Relaxed structures: BaZrO3

The crystal structure of BaZrO3 was changed from Pm-3m to R3m, P4mm or Amm2. The composition was held, and the atoms and the lattice relaxed within each structure's symmetry.

BaZrO3 (Pm-3m), started as Pm-3m, relaxed in PBE (VASP):
{"group": "Pm-3m", "cell": {"a": 4.236}, "sites": [["Ba", "1a", 0, 0, 0], ["O", "3c", 0, 0.5, 0.5], ["Zr", "1b", 0.5, 0.5, 0.5]]}
